Relaxed structures: BaNb2O6

In BaNb2O6, a fraction x of the Ba atoms was replaced by Sr. Every composition used one cell of 18 atoms with 2 of these sites, and the atoms and the lattice relaxed.

BaNb2O6 (Pbam), relaxed in PBE0-1/3:
{"group": "Pbam", "cell": {"a": 6.091, "b": 10.456, "c": 3.866}, "sites": [["Ba", "2a", 0, 0, 0], ["Nb", "4h", 0.0432, 0.3491, 0.5], ["O", "4g", 0.0913, 0.3496, 0], ["O", "4h", 0.1163, 0.8022, 0.5], ["O", "4h", 0.1952, 0.5387, 0.5]]}

BaSrNb4O12 (P2/m), unstable to distortion according to a learned potential, relaxed in HSE06:
{"group": "P2/m", "cell": {"a": 5.989, "b": 3.856, "c": 10.565, "beta": 90.61}, "sites": [["Ba", "1g", 0.5, 0, 0.5], ["Nb", "2n", 0.0427, 0.5, 0.6517], ["Nb", "2n", 0.4551, 0.5, 0.1475], ["O", "2m", 0.0927, 0, 0.6483], ["O", "2m", 0.4017, 0, 0.1428], ["O", "2n", 0.1103, 0.5, 0.1961], ["O", "2n", 0.1985, 0.5, 0.4613], ["O", "2n", 0.2954, 0.5, 0.96], ["O", "2n", 0.3887, 0.5, 0.6999], ["Sr", "1a", 0, 0, 0]]}

BaSrNb4O12 (P2/m), unstable to distortion according to a learned potential, relaxed in PBE0-1/3:
{"group": "P2/m", "cell": {"a": 5.98, "b": 3.845, "c": 10.504, "beta": 90.63}, "sites": [["Ba", "1g", 0.5, 0, 0.5], ["Nb", "2n", 0.0437, 0.5, 0.6519], ["Nb", "2n", 0.4541, 0.5, 0.1477], ["O", "2m", 0.0937, 0, 0.6488], ["O", "2m", 0.4006, 0, 0.1432], ["O", "2n", 0.1097, 0.5, 0.1956], ["O", "2n", 0.1977, 0.5, 0.4611], ["O", "2n", 0.2963, 0.5, 0.9598], ["O", "2n", 0.3894, 0.5, 0.6994], ["Sr", "1a", 0, 0, 0]]}

SrNb2O6 (Pbam), unstable to distortion according to a learned potential, relaxed in PBE0-1/3:
{"group": "Pbam", "cell": {"a": 5.814, "b": 10.679, "c": 3.823}, "sites": [["Nb", "4h", 0.0432, 0.3527, 0.5], ["O", "4g", 0.0993, 0.3612, 0], ["O", "4h", 0.1078, 0.7991, 0.5], ["O", "4h", 0.2104, 0.5385, 0.5], ["Sr", "2a", 0, 0, 0]]}
